Relaxed structures: CdSnSe2

In CdSnSe2, every Sn atom was replaced by Ge or Pb. Each began in the structure of CdSnSe2, and the atoms and the lattice relaxed within its symmetry.

CdPbSe2 (P-6m2), unstable to distortion according to a learned potential, relaxed in r2SCAN+rVV10:
{"group": "P-6m2", "cell": {"a": 4.282, "c": 17.41}, "sites": [["Cd", "2g", 0, 0, 0.3566], ["Pb", "2i", "2/3", "1/3", 0.1086], ["Se", "2g", 0, 0, 0.1889], ["Se", "2i", "2/3", "1/3", 0.3919]]}

CdPbSe2 (P-6m2), held on the lattice of CdSnSe2, relaxed in r2SCAN+rVV10:
{"group": "P-6m2", "cell": {"a": 4.201, "c": 17.751}, "sites": [["Cd", "2g", 0, 0, 0.3531], ["Pb", "2i", "2/3", "1/3", 0.108], ["Se", "2g", 0, 0, 0.1899], ["Se", "2i", "2/3", "1/3", 0.3947]]}

CdPbSe2 (P-6m2), held on the lattice of CdSnSe2, relaxed in rVV10:
{"group": "P-6m2", "cell": {"a": 4.293, "c": 17.332}, "sites": [["Cd", "2g", 0, 0, 0.3567], ["Pb", "2i", "2/3", "1/3", 0.1058], ["Se", "2g", 0, 0, 0.1905], ["Se", "2i", "2/3", "1/3", 0.4024]]}
